Tetragonal FePt2Al from first principles

The starting structure is that of Pt3Al (P4/mbm), with the Pt on one of its sites replaced by Fe.

Method
VASP relaxed the atoms and the lattice in PBE, with PBE PAW potentials (Al, Fe_pv, Pt), a 520 eV cutoff, Gaussian smearing of 0.1 eV and 5×5×4 k-points along the computed cell's own vectors. The spins are collinear and spin–orbit coupling is left out, so no moment has an orbital part. An atom's moment is the part within a sphere round it, so the atoms' moments needn't add up to the cell's. In a test, such moments on V to Ni lay typically 0.2 to 0.4 μB from measured ordered moments. In a test, a search of spin orders like the one below ended with antiparallel spins for three in four known antiferromagnets, and with parallel ones for seven in eight ferromagnets.

Computing times, on virtual CPUs of a shared server
Method | k-points | Work | Runs | Total CPU time
PBE (VASP) | 5×5×4 | 1 cell of 16 atoms, relaxed | 4 | 63 min
A total includes any relaxation, mostly from another method's geometry, and further runs for band edges, spin states, other properties or references, whose cells and meshes can differ.

The PBE formation energy is against the pure elements, each relaxed by the same method, and has no fitted corrections. In a test on known compounds, such values lay typically 0.05 eV per atom from measured enthalpies, and over 0.18 in one case of ten. It doesn't show whether the crystal is stable against other compounds.

Structure
The crystal is tetragonal (P4/mmm). Its 16-atom cell in extended XYZ format, in Å:
16
Lattice="5.4008 0 0 0 5.4008 0 0 0 7.9065" pbc="T T T"
Al 2.7 0 1.903
Al 0 2.7 6.003
Al 0 2.7 1.903
Al 2.7 0 6.003
Fe 4.051 1.35 3.953
Fe 1.35 1.35 3.953
Fe 4.051 4.051 3.953
Fe 1.35 4.051 3.953
Pt 1.35 4.051 0
Pt 0 0 2.097
Pt 4.051 1.35 0
Pt 4.051 4.051 0
Pt 2.7 2.7 2.097
Pt 0 0 5.809
Pt 1.35 1.35 0
Pt 2.7 2.7 5.809

Spin moments in μB, in the same order of atoms:
PBE: −0.02 −0.02 −0.02 −0.02 2.82 2.82 2.82 2.82 0.08 0.15 0.08 0.08 0.15 0.15 0.08 0.15

Results
Property | Method and value
Net spin moment of the 16-atom cell | PBE gives 12.04 μB
Formation energy | PBE gives −0.560 eV/atom
Volume | PBE gives 14.41 Å³ per atom

In PBE the state given has parallel spins, and no gap or one of under 0.1 eV. Its spins started with sizes of 3 μB on Fe. The crystal was first relaxed from a start with parallel spins, and two other patterns of signs were then tried at that geometry. The first state is the one given. The nearest other had antiparallel spins that don't cancel, with a net moment of 6.36 μB for this cell, and lay 205 meV per atom of Fe above it. An order that wasn't tried may lie lower. The relaxation kept the symmetry of the atoms and their starting spins. Any distortions of under 0.02 Å were then averaged out. The crystal started in the space group P4/mbm and ended in P4/mmm.